Relaxed structures: GeSi2

In GeSi2, one Si atom in 16 (next to 4 Si) was replaced by B, Al or Co. All runs used one cell of 24 atoms, in which the atoms and the lattice relaxed.

GeSi2 (Pmna), relaxed in SOGGA (VASP):
{"group": "Pmna", "cell": {"a": 3.888, "b": 11.662, "c": 5.477}, "sites": [["Ge", "4h", 0, 0.0881, 0.3809], ["Si", "4h", 0, 0.2567, 0.6285], ["Si", "4h", 0, 0.4186, 0.3726]]}

B substituting for Si (next to 4 Si) in GeSi2 (Pmna), 1 in 16, relaxed in r2SCAN (VASP):
24
Lattice="-3.8453 0.0009 -5.4671 3.8453 0.0009 -5.4671 0 -11.5023 0.0019" pbc="T T T"
Si 0.194 -4.812 -9.054
Si -0.003 -8.505 -8.882
Ge -0.002 -1.054 -8.826
Ge -0.006 -10.485 -7.551
Si -0.021 -6.599 -7.5
Si -0.022 -3.039 -7.496
Si 1.923 -6.657 -6.184
Si 1.923 -2.984 -6.192
Ge -1.923 -10.488 -6.079
Ge 1.923 -10.486 -6.106
Si -1.923 -6.444 -6.059
Si -1.923 -3.204 -6.068
Si -1.923 -8.459 -4.772
Si 1.923 -8.523 -4.759
B -1.923 -4.813 -4.77
Ge -1.923 -1.108 -4.834
Ge 1.923 -1.035 -4.819
Si 1.923 -4.812 -4.729
Si -0.194 -4.813 -3.587
Si 0.003 -8.506 -3.415
Ge 0.002 -1.055 -3.359
Ge 0.006 -10.486 -2.084
Si 0.021 -6.6 -2.033
Si 0.022 -3.04 -2.029

B substituting for Si (next to 4 Si) in GeSi2 (Pmna), 1 in 16, relaxed in PBEsol (VASP):
24
Lattice="-3.8411 0.0006 -5.4602 3.8411 0.0006 -5.4602 0 -11.4784 0.0013" pbc="T T T"
Si 0.202 -4.804 -9.053
Si -0.003 -8.482 -8.869
Ge -0.002 -1.057 -8.813
Ge -0.008 -10.463 -7.543
Si -0.026 -6.577 -7.49
Si -0.026 -3.044 -7.487
Si 1.921 -6.638 -6.181
Si 1.921 -2.984 -6.188
Ge -1.921 -10.465 -6.066
Ge 1.921 -10.463 -6.098
Si -1.921 -3.21 -6.057
Si -1.921 -6.417 -6.048
Si 1.921 -8.5 -4.755
Si -1.921 -8.434 -4.768
B -1.921 -4.804 -4.76
Ge -1.921 -1.113 -4.831
Ge 1.921 -1.038 -4.815
Si 1.921 -4.804 -4.713
Si -0.202 -4.804 -3.593
Si 0.003 -8.482 -3.409
Ge 0.002 -1.058 -3.352
Ge 0.008 -10.464 -2.083
Si 0.026 -6.577 -2.03
Si 0.026 -3.044 -2.026

B substituting for Si (next to 4 Si) in GeSi2 (Pmna), 1 in 16, relaxed in SOGGA (VASP):
24
Lattice="-3.83 0.0009 -5.4438 3.83 0.0009 -5.4438 0 -11.4392 0.002" pbc="T T T"
Si 0.204 -4.787 -9.028
Si -0.003 -8.451 -8.842
Ge -0.002 -1.054 -8.786
Ge -0.008 -10.427 -7.521
Si -0.029 -6.55 -7.466
Si -0.029 -3.035 -7.464
Si 1.915 -6.613 -6.165
Si 1.915 -2.976 -6.17
Ge 1.915 -10.428 -6.08
Ge -1.915 -10.43 -6.046
Si -1.915 -6.391 -6.028
Si -1.915 -3.201 -6.036
Si -1.915 -8.403 -4.756
Ge -1.915 -1.11 -4.818
Ge 1.915 -1.035 -4.801
Si 1.915 -8.47 -4.741
B -1.915 -4.787 -4.744
Si 1.915 -4.788 -4.693
Si -0.204 -4.788 -3.585
Si 0.003 -8.452 -3.398
Ge 0.002 -1.055 -3.342
Ge 0.008 -10.428 -2.077
Si 0.029 -6.551 -2.022
Si 0.029 -3.036 -2.02

Al substituting for Si (next to 4 Si) in GeSi2 (Pmna), 1 in 16, relaxed in r2SCAN (VASP):
24
Lattice="-3.9021 -0.0041 -5.5658 3.9021 -0.0041 -5.5658 0 -11.6996 -0.0087" pbc="T T T"
Si 0.011 -8.702 -9.084
Si -0.038 -4.903 -9.013
Ge 0.013 -1.035 -9.018
Ge 0.001 -10.675 -7.707
Si -0.011 -6.827 -7.642
Si -0.013 -2.998 -7.628
Si -1.951 -6.867 -6.311
Si 1.951 -6.801 -6.276
Si 1.951 -3.017 -6.28
Si -1.951 -2.941 -6.309
Ge -1.951 -10.665 -6.247
Ge 1.951 -10.674 -6.229
Si -1.951 -8.715 -4.867
Si 1.951 -8.697 -4.857
Al -1.951 -4.905 -4.855
Ge -1.951 -1.014 -4.92
Ge 1.951 -1.042 -4.907
Si 1.951 -4.903 -4.837
Si -0.011 -8.697 -3.518
Ge -0.013 -1.031 -3.452
Si 0.038 -4.899 -3.447
Ge -0.001 -10.671 -2.141
Si 0.011 -6.823 -2.077
Si 0.013 -2.994 -2.062

Al substituting for Si (next to 4 Si) in GeSi2 (Pmna), 1 in 16, relaxed in PBEsol (VASP):
24
Lattice="-3.8997 -0.0042 -5.5612 3.8997 -0.0042 -5.5612 0 -11.6835 -0.0088" pbc="T T T"
Si 0.012 -8.687 -9.077
Si -0.038 -4.897 -9.007
Ge 0.014 -1.035 -9.01
Ge 0.002 -10.658 -7.701
Si -0.01 -6.817 -7.634
Si -0.012 -2.995 -7.621
Si -1.95 -6.86 -6.307
Si 1.95 -6.789 -6.273
Si 1.95 -3.015 -6.276
Si -1.95 -2.939 -6.303
Ge -1.95 -10.65 -6.242
Ge 1.95 -10.657 -6.223
Si -1.95 -8.704 -4.863
Si 1.95 -8.682 -4.852
Al -1.95 -4.901 -4.851
Ge -1.95 -1.013 -4.917
Ge 1.95 -1.041 -4.903
Si 1.95 -4.897 -4.83
Si -0.012 -8.683 -3.516
Si 0.038 -4.893 -3.445
Ge -0.014 -1.031 -3.449
Ge -0.002 -10.654 -2.14
Si 0.01 -6.813 -2.073
Si 0.012 -2.991 -2.059

Al substituting for Si (next to 4 Si) in GeSi2 (Pmna), 1 in 16, relaxed in SOGGA (VASP):
24
Lattice="-3.8878 -0.0043 -5.5453 3.8878 -0.0043 -5.5453 0 -11.6459 -0.009" pbc="T T T"
Si 0.012 -8.661 -9.051
Si -0.039 -4.882 -8.98
Ge 0.014 -1.031 -8.984
Ge 0.002 -10.624 -7.679
Si -0.009 -6.796 -7.613
Si -0.011 -2.984 -7.599
Si -1.944 -6.841 -6.292
Si 1.944 -6.767 -6.255
Si 1.944 -3.005 -6.257
Si -1.944 -2.927 -6.286
Ge -1.944 -10.616 -6.226
Ge 1.944 -10.623 -6.204
Ge -1.944 -1.008 -4.902
Ge 1.944 -1.038 -4.888
Si -1.944 -8.677 -4.849
Si 1.944 -8.654 -4.838
Al -1.944 -4.886 -4.838
Si 1.944 -4.882 -4.818
Si -0.012 -8.656 -3.506
Si 0.039 -4.877 -3.435
Ge -0.014 -1.027 -3.439
Ge -0.002 -10.62 -2.134
Si 0.009 -6.792 -2.068
Si 0.011 -2.979 -2.054

Co substituting for Si (next to 4 Si) in GeSi2 (Pmna), 1 in 16, spin-polarized, relaxed in r2SCAN (VASP):
24
Lattice="-3.8992 -0.0014 -5.4593 3.8992 -0.0014 -5.4593 0 -11.5936 -0.003" pbc="T T T"
Si 0.011 -4.854 -8.99
Si -0.015 -8.594 -8.886
Ge -0.016 -1.045 -8.82
Ge -0.007 -10.571 -7.552
Si -0.019 -6.694 -7.501
Si -0.02 -3.028 -7.491
Si 1.95 -6.731 -6.198
Si 1.95 -2.99 -6.203
Ge -1.95 -10.568 -6.08
Ge 1.95 -10.573 -6.109
Si -1.95 -6.542 -6.079
Si -1.95 -3.192 -6.075
Si 1.95 -8.601 -4.777
Si 1.95 -4.854 -4.796
Ge -1.95 -1.102 -4.809
Ge 1.95 -1.039 -4.831
Si -1.95 -8.537 -4.748
Co -1.95 -4.862 -4.63
Si -0.011 -4.853 -3.531
Si 0.015 -8.593 -3.426
Ge 0.016 -1.044 -3.361
Ge 0.007 -10.57 -2.092
Si 0.019 -6.693 -2.042
Si 0.02 -3.027 -2.032

Co substituting for Si (next to 4 Si) in GeSi2 (Pmna), 1 in 16, spin-polarized, relaxed in PBEsol (VASP):
24
Lattice="-3.894 -0.0026 -5.4468 3.894 -0.0026 -5.4468 0 -11.577 -0.0055" pbc="T T T"
Si 0.023 -4.847 -8.981
Si -0.016 -8.578 -8.869
Ge -0.018 -1.049 -8.798
Ge -0.01 -10.556 -7.538
Si -0.023 -6.68 -7.485
Si -0.028 -3.032 -7.47
Si 1.947 -6.719 -6.192
Si 1.947 -2.989 -6.195
Ge -1.947 -10.552 -6.058
Ge 1.947 -10.557 -6.1
Si -1.947 -6.507 -6.064
Si -1.947 -3.226 -6.047
Si 1.947 -8.586 -4.771
Si 1.947 -4.849 -4.785
Ge -1.947 -1.118 -4.801
Ge 1.947 -1.04 -4.824
Si -1.947 -8.509 -4.743
Co -1.947 -4.868 -4.606
Si -0.023 -4.845 -3.534
Si 0.016 -8.575 -3.422
Ge 0.018 -1.046 -3.351
Ge 0.01 -10.553 -2.092
Si 0.023 -6.677 -2.038
Si 0.028 -3.029 -2.024

Co substituting for Si (next to 4 Si) in GeSi2 (Pmna), 1 in 16, spin-polarized, relaxed in SOGGA (VASP):
24
Lattice="-3.8827 -0.002 -5.4264 3.8827 -0.002 -5.4264 0 -11.5372 -0.0043" pbc="T T T"
Si 0.014 -4.83 -8.949
Si -0.018 -8.547 -8.835
Ge -0.021 -1.045 -8.766
Ge -0.013 -10.519 -7.509
Si -0.029 -6.655 -7.455
Si -0.034 -3.021 -7.442
Si 1.941 -6.698 -6.177
Si 1.941 -2.975 -6.18
Ge 1.941 -10.521 -6.081
Ge -1.941 -10.517 -6.028
Si -1.941 -6.473 -6.031
Si -1.941 -3.224 -6.015
Si 1.941 -8.555 -4.757
Si 1.941 -4.832 -4.777
Ge -1.941 -1.119 -4.782
Ge 1.941 -1.035 -4.811
Si -1.941 -8.475 -4.723
Co -1.941 -4.85 -4.567
Si -0.014 -4.828 -3.523
Si 0.018 -8.545 -3.409
Ge 0.021 -1.043 -3.34
Ge 0.013 -10.517 -2.083
Si 0.029 -6.653 -2.029
Si 0.034 -3.019 -2.016
